Crystal record: V12Ga3Si (Fm-3)

V12Ga3Si was derived from V3Si (Pm-3n) by replacing 75% of the Si by Ga in an ordered pattern.

We optimised the atoms and lattice with plane-wave PBE in Quantum ESPRESSO, keeping the symmetry. For comparison we relaxed it with the machine-learned potential MACE-MPA-0.

Computing times, on virtual CPUs of a shared server
Method | k-points | One run
PBE (Quantum ESPRESSO) | 7×7×7 | 5.5 min on 8 CPUs
MACE-MPA-0 | n/a | 1 s on 1 CPU
One run is the wall time to compute the 16-atom cell from scratch, at fixed geometry with those k-points, plus any analysis of its bands, orbitals and charges, which differs between methods.

The density of states is a broadened average over interpolated bands, and can be 20% or more from the value at the Fermi level itself. The orbitals' densities at the program's own Fermi level add up to more than the PBE density of states. Two such values in three are over 10% too low, and some by half.

Property | Method and value
Formation energy (eV/atom) | PBE gives −0.252, MACE-MPA-0 gives −0.262
Volume per atom (Å³) | PBE gives 13.57, MACE-MPA-0 gives 13.36
Bulk modulus (GPa) | MACE-MPA-0 gives 121
Density of states within 0.4 eV of E_F (states/eV per atom) | PBE gives 1.33

It has no band gap in PBE, and the states at the Fermi level are mainly V d.

At 0 K, MACE-MPA-0 finds no imaginary vibration at the zone centre. Its PBE energy of mixing from V3Si and V3Ga in the Pm-3n structure is −4 meV/atom.

data_V12Ga3Si
_symmetry_space_group_name_H-M 'Fm-3'
_symmetry_Int_Tables_number 202
_cell_length_a 9.54
_cell_length_b 9.54
_cell_length_c 9.54
_cell_angle_alpha 90
_cell_angle_beta 90
_cell_angle_gamma 90
loop_
_atom_site_label
_atom_site_fract_x
_atom_site_fract_y
_atom_site_fract_z
Ga1 0.25 0.25 0.25
Ga2 0 0 0
Si1 0 0 0.5
V1 0 0.1221 0.2576